Relaxed structures: PdGe

The outermost plane of Ge on both faces of a (001) film of PdGe was replaced by Al or Si. The film has 12 atoms in its cell. They relaxed, at the in-plane lattice that an earlier step gave it.

A (001) film of PdGe, about 10 Å thick, relaxed in PBE (GPAW):
12
Lattice="5.8485 0 0 0 3.5833 0 0 0 21.5294" pbc="T T F"
Ge 4.046 0.896 6.555
Pd 5.742 2.688 7.361
Pd 2.929 2.688 7.967
Ge 1.15 0.896 8.596
Ge 4.73 2.688 9.7
Pd 2.938 0.896 10.418
Pd 0.014 0.896 11.111
Ge 1.806 2.688 11.829
Ge 4.074 0.896 12.933
Pd 0.005 2.688 13.562
Pd 2.818 2.688 14.168
Ge 1.122 0.896 14.974

A (001) film of PdGe, about 10 Å thick, with Al for the outermost Ge, relaxed in PBE (GPAW):
12
Lattice="5.8485 0 0 0 3.5833 0 0 0 21.4456" pbc="T T F"
Al 4.111 0.896 6.804
Pd 5.769 2.688 7.25
Pd 2.878 2.688 7.954
Ge 1.121 0.896 8.572
Ge 4.727 2.688 9.662
Pd 2.929 0.896 10.377
Pd 0.005 0.896 11.068
Ge 1.803 2.688 11.784
Ge 4.045 0.896 12.874
Pd 5.802 2.688 13.492
Pd 2.845 2.688 14.195
Al 1.187 0.896 14.642

A (001) film of PdGe, about 10 Å thick, with Si for the outermost Ge, relaxed in PBE (GPAW):
12
Lattice="5.8485 0 0 0 3.5833 0 0 0 21.4456" pbc="T T F"
Si 4.116 0.896 6.766
Pd 5.709 2.688 7.257
Pd 2.931 2.688 7.878
Ge 1.113 0.896 8.573
Ge 4.727 2.688 9.681
Pd 2.939 0.896 10.345
Pd 0.014 0.896 11.1
Ge 1.803 2.688 11.764
Ge 4.038 0.896 12.873
Pd 0.007 2.688 13.568
Pd 2.785 2.688 14.188
Si 1.192 0.896 14.68
